Orthorhombic Li2Al2SeS3 from first principles

This crystal was modelled from CuAlS2 (I-42d) by replacing Cu by Li, then replacing 25% of the S by Se in an ordered pattern, then rearranging the Al and Li atoms into a pattern of space group P1.

The geometry is from HSE06 (VASP, 520 eV cutoff) under symmetry constraints. Values from r2SCAN (VASP) follow a separate relaxation.

Computing times, on virtual CPUs of a shared Intel Xeon server
Method | k-points | One run
HSE06 (VASP) | 3×3×3 | 5 min on 12 CPUs
r2SCAN (VASP) | 5×4×4 | 4 min on 6 CPUs
SCAN (VASP) | 5×4×4 | 10 min on 2 CPUs
SOGGA11-X (VASP) | 3×3×2 | 4.2 min on 8 CPUs
One run is the wall time to compute the 16-atom cell from scratch, at fixed geometry with those k-points, plus any analysis of its bands, orbitals and charges, which differs between methods. Semilocal runs correct the energies, forces and stresses of HSE06 (VASP) for a coarse k-mesh, and a single run's time leaves them out.

The formation energy's elemental references include the S8 molecule. The HSE06 k-mesh is coarse, which can put its gap about 0.05 eV off.

Property | Method and value
Band gap (eV) | HSE06 gives 1.77, r2SCAN gives 1.28
Formation energy (eV/atom) | HSE06 gives −1.234, r2SCAN gives −1.305
Volume per atom (Å³) | HSE06 gives 20.61, r2SCAN gives 20.56

In HSE06 the gap is nearly direct in this ordered cell. SOGGA11-X typically makes a semiconductor's gap 1.6 eV too wide. The hybrid SOGGA11-X in the program VASP disagrees on the band gap, giving 3.59 eV. SG4 typically makes a semiconductor's gap 1.2 eV too narrow. SG4 in the program VASP disagrees on the band gap, giving 0.77 eV.

At 0 K, the machine-learned potential PET-OMAD-S finds no imaginary vibration in a supercell of 64 atoms. In HSE06 another ordering, of space group P1, lies 131 meV/atom lower.

The crystal is orthorhombic (Amm2). Its primitive cell in extended XYZ format, in Å:
16
Lattice="-2.7384 2.7372 -5.4386 2.7362 -2.737 -5.4398 -5.5382 -5.5386 0.0011" pbc="T T T"
Al -5.387 -2.921 -2.854
Al -0.08 -0.079 -5.226
Al -2.921 -5.387 -2.855
Al -2.691 -2.69 -5.225
Li -2.753 -0.018 -8.105
Li -2.763 -2.763 -0.126
Li -0.02 -2.751 -8.105
Li -0.006 -0.006 -0.127
Se -4.155 -4.154 -6.848
Se -1.385 -1.385 -1.38
S -4.211 -1.497 -4.106
S -4.098 -6.811 -4.106
S -4.154 -4.154 -1.473
S -1.386 -1.385 -6.514
S -6.811 -4.097 -4.106
S -1.498 -4.21 -4.107